Hexagonal Nb5MoC6 from first principles

Nb5MoC6 was built from MoC (P-6m2) by replacing 83.3% of the Mo by Nb in an ordered pattern.

How was it computed?
r2SCAN: meta-GGA DFT (our DFT code), gave the structure
HSE06: hybrid DFT (our DFT code), relaxed for itself
PBEsol: plane-wave DFT (our DFT code), relaxed for itself

Computing times, on virtual CPUs of a shared AMD EPYC server
Method | k-points | One run
r2SCAN (our DFT code) | 8×8×6 | 64 s on 1 CPU
PBEsol (our DFT code) | 8×8×6 | 32 s on 1 CPU
OFR2 (VASP) | 8×8×6 | not given
HSE06 (our DFT code) | 8×8×6 | 85 s on 8 CPUs
One run is the wall time to compute the 12-atom cell from scratch, at fixed geometry with those k-points, plus any analysis of its bands, orbitals and charges, which differs between methods.

The formation energy's elemental references include diamond-cubic C. HSE06 tends to make a metal's bands too wide and its moments too large, so a GGA is often nearer to measurement. The density of states is a broadened average over interpolated bands, and can be 20% or more from the value at the Fermi level itself.

Where are the atoms?
The crystal is hexagonal (P-62m). Its primitive cell in fractional coordinates:
a, b, c = 5.251, 5.251, 5.715 Å; α, β, γ = 90°, 90°, 120°
C 0.3333 0.9946 0.2466
C 0.3333 0.9946 0.7534
C 0.6613 0.6667 0.2466
C 0.6613 0.6667 0.7534
C 0.0054 0.3387 0.2466
C 0.0054 0.3387 0.7534
Nb 0 0 0
Nb 0 0 0.5
Nb 0.3333 0.6667 0.5
Nb 0.6667 0.3333 0
Nb 0.6667 0.3333 0.5
Mo 0.3333 0.6667 0

What does the calculation predict?
Property | Method and value
Formation energy (eV/atom) | r2SCAN gives −0.239, HSE06 gives −0.197, PBEsol gives −0.202
Volume per atom (Å³) | r2SCAN gives 11.37, HSE06 gives 11.17, PBEsol gives 11.13
Bulk modulus (GPa) | r2SCAN gives 291, HSE06 gives 308, PBEsol gives 299
Density of states within 0.4 eV of E_F (states/eV per atom) | r2SCAN gives 0.69, HSE06 gives 0.57, PBEsol gives 0.71

It has no band gap in r2SCAN, and the states at the Fermi level are mainly Nb d. It has none in HSE06 either.

What is known of its stability?
At 0 K, PBEsol finds no imaginary vibration at the zone centre. Its r2SCAN energy of mixing from MoC and NbC in the P-6m2 structure is +11 meV/atom.